Orthorhombic V3MoSi2 from first principles

This crystal was modelled from Ta3MoSi2 (Fmm2; itself made from Ta2Si by substitution) by replacing Ta by V.

The DFT code relaxed the cell in r2SCAN, with the DFT code's soft PAW datasets, plane waves to 500 eV, Gaussian smearing of 0.1 eV. A copy was also relaxed with the hybrid HSE06.

Computing times, on virtual CPUs of a shared AMD EPYC server
Method | k-points | One run
r2SCAN | 10×10×10 | 78 s on 1 CPU
r2SCAN+SOC | 10×10×10 | 1.7 min on 2 CPUs
HSE06 | 8×8×8 | 71 s on 4 CPUs
PBEsol+DMFT (w2dynamics) | 8×8×8 | not given
One run is the wall time to compute the 6-atom cell from scratch, at fixed geometry with those k-points, plus any analysis of its bands, orbitals and charges, which differs between methods. DMFT's k-points and times are for primitive cells, which can have fewer atoms, and one run covers its bands and all the iterations of its loop.

The plasma energy is the unscreened one, from the bands' slopes on the Fermi surface, which was sampled on a fine grid of its own, and not on the k-mesh. It is not the plasmon's energy, which is shifted by transitions between bands. Among metals that have been measured, Drude fits to optical data mostly come within 10% of such values for simple and noble metals. They are up to about 40% lower for transition metals and their compounds, and lower still for strongly correlated ones. The mean over directions is a root mean square. The resistivity is only the part that phonons cause in a perfect, ordered crystal, by the Boltzmann equation with harmonic phonons and no thermal expansion. In tests, half of 74 compounds measured 1.1 to 2 times r2SCAN's value, or 1.2 to 2.1 times PBEsol's, in part from their defects. A quarter measured more, carbides often several times as much, and a few about a third less than was computed. With a mean free path under about 3 nm a real metal's resistivity begins to saturate. That is left out, and may be why PBEsol puts titanium's and vanadium's about 25% high. Vanadium's is 60% high in r2SCAN, which makes its coupling too strong. The mean over directions is the inverse of the mean conductivity, and is near a polycrystal's value. HSE06 tends to make a metal's bands too wide and its moments too large, so a GGA is often nearer to measurement.

The crystal is orthorhombic (Fmm2). Its primitive cell in POSCAR format:
V3MoSi2
1.0
0 4.0838 4.0686
2.4305 0 4.0686
2.4305 4.0838 0
Si Mo V
2 1 3
Direct
0.2481 0.2481 0.2519
0.7481 0.7481 0.7519
0.8459 0.8459 0.1541
0.1588 0.1588 0.8412
0.3416 0.6574 0.3426
0.6574 0.3416 0.6584

Method | Formation energy (eV/atom) | Volume per atom (Å³) | Resistivity from phonons at 300 K (mean over directions), in μΩ cm | Drude plasma energy (mean over directions), in eV
r2SCAN | −0.438 | 13.46 | 71.1 | 3.64
HSE06 | −0.469 | 13.30 | n/a | n/a

It has no band gap in r2SCAN, and the states at the Fermi level are mainly V d. It has none in HSE06 either. Dynamical mean-field theory (PBEsol+DMFT in w2dynamics; U = 3.2 eV and J = 0.53 eV on Mo d; U = 4.9 eV and J = 0.64 eV on V d) describes the paramagnet at 600 K. Such results depend on U and J. The paramagnet is a Fermi liquid. It has a mass enhancement of 1.3 and no large unscreened d moment.

At 0 K, r2SCAN finds no imaginary vibration in a supercell of 48 atoms.